Computed properties of Fe5CoZn2 (Pbam)

This crystal was derived from Fe5CoGa2 (Pbam) by replacing Ga by Zn.

We optimised the atoms and lattice with plane-wave r2SCAN in VASP, keeping the symmetry. We then ran WC (Quantum ESPRESSO) on the result. For comparison we relaxed it with PBEsol (VASP).

Computing times, on virtual CPUs of a shared Intel Xeon server
Method | k-points | One run
r2SCAN (VASP) | 6×3×8 | not given
PBEsol (VASP) | 6×3×8 | not given
WC (Quantum ESPRESSO) | 6×3×8 | 14 min on 16 CPUs
LAK (VASP) | 6×3×8 | not given
PBEsol+DMFT (w2dynamics) | 10×8×4 | not given
One run is the wall time to compute the 16-atom cell from scratch, at fixed geometry with those k-points, plus any analysis of its bands, orbitals and charges, which differs between methods. DMFT's k-points and times are for primitive cells, which can have fewer atoms, and one run covers its bands and all the iterations of its loop.

r2SCAN tends to overstate a metal's moments. Optical values are for the mean permittivity over polarisations, from direct transitions, broadened by 0.1 eV or more, and lack excitons, local fields and phonons. They have a k-mesh of their own (8×4×12), which can leave them a few per cent off. Free electrons have Gaussian fillings of 0.2 eV here, and an assumed damping of 0.1 eV. In tests on known metals, the reflectance of orange or red light was typically 5 points off, but up to 30 in coloured ones such as copper and gold. In tests on known crystals, the index and extinction at 193 nm were typically 0.1 off, and at times 0.6. The spins were started parallel, and another order may lie lower.

Property | Method and value
Formation energy (eV/atom) | r2SCAN gives −0.025, PBEsol gives 0.025
Spin moment per atom (μB) | r2SCAN gives 1.84, PBEsol gives 1.70, WC gives 1.78
Volume per atom (Å³) | r2SCAN gives 11.96, PBEsol gives 11.49
Reflectance at 589 nm (%) | r2SCAN gives 65.8, PBEsol gives 65.5
Refractive index at 589 nm | r2SCAN gives 2.44, PBEsol gives 2.67
Extinction coefficient at 193 nm | r2SCAN gives 1.81, PBEsol gives 1.71

It has no band gap in r2SCAN, and the states at the Fermi level are mainly Fe d. The machine-learned potential MACE-MPA-0 has no result, as it relaxes the parent to another structure. Dynamical mean-field theory (PBEsol+DMFT in w2dynamics; U = 7.3 eV and J = 0.88 eV on Co d; U = 6.6 eV and J = 0.82 eV on Fe d) describes the paramagnet at 600 K. Such results depend on U and J. The paramagnet is a bad metal, in which d electrons of Fe scatter too strongly to form quasiparticles, so it has no mass enhancement. It has unscreened d moments of up to 2.0 μB.

data_Fe5CoZn2
_symmetry_space_group_name_H-M 'Pbam'
_symmetry_Int_Tables_number 55
_cell_length_a 5.108
_cell_length_b 10.219
_cell_length_c 3.666
_cell_angle_alpha 90
_cell_angle_beta 90
_cell_angle_gamma 90
loop_
_atom_site_label
_atom_site_fract_x
_atom_site_fract_y
_atom_site_fract_z
Fe1 0 0 0
Fe2 0.498 0.248 0
Fe3 0.2464 0.3776 0.5
Co1 0 0.5 0
Zn1 0.2479 0.126 0.5